Relaxed structures: PbSi3

The amount of As in PbSi3 was varied, by putting it in place of one Si atom (next to 3 Pb and 1 Si) in cells of 28, 16 and 8 atoms. In each cell the atoms and the lattice relaxed.

As substituting for Si (next to 3 Pb and 1 Si) in PbSi3 (R3m), 4.76% As, relaxed in PBEsol (Quantum ESPRESSO):
{"group": "R3", "cell": {"a": 10.801, "c": 20.268}, "sites": [["As", "3a", 0, 0, 0.2414], ["Pb", "3a", 0, 0, 0.6258], ["Pb", "9b", 0.0496, 0.8004, 0.2941], ["Pb", "9b", 0.1452, 0.4286, 0.627], ["Si", "3a", 0, 0, 0.1238], ["Si", "3a", 0, 0, 0.7577], ["Si", "9b", 0.0472, 0.8098, 0.7909], ["Si", "9b", 0.0474, 0.8101, 0.4262], ["Si", "9b", 0.05, 0.8137, 0.9059], ["Si", "9b", 0.1406, 0.4296, 0.2396], ["Si", "9b", 0.1423, 0.4281, 0.1246], ["Si", "9b", 0.1429, 0.4281, 0.7588]]}

As substituting for Si (next to 3 Pb and 1 Si) in PbSi3 (R3m), 8.33% As, relaxed in PBEsol (Quantum ESPRESSO):
{"group": "R3m", "cell": {"a": 8.154, "c": 20.401}, "sites": [["As", "3a", 0, 0, 0.7597], ["Pb", "3a", 0, 0, 0.3712], ["Pb", "9b", 0.1748, 0.3497, 0.7058], ["Si", "3a", 0, 0, 0.2403], ["Si", "3a", 0, 0, 0.877], ["Si", "9b", 0.0009, 0.5005, 0.2408], ["Si", "9b", 0.1668, 0.3336, 0.209], ["Si", "9b", 0.1702, 0.3405, 0.095]]}

As substituting for Si (next to 3 Pb and 1 Si) in PbSi3 (R3m), 16.7% As, relaxed in PBEsol (Quantum ESPRESSO):
8
Lattice="2.0103 3.482 0 -2.0103 3.482 0 0 2.3213 14.2329" pbc="T T T"
Si 0 4.643 1.845
Si 0 6.964 2.525
As 0 6.964 4.899
Pb 0 2.321 6.349
Si 0 2.321 9.281
Si 0 4.643 9.932
Si 0 4.643 12.253
Pb 0 6.964 13.406
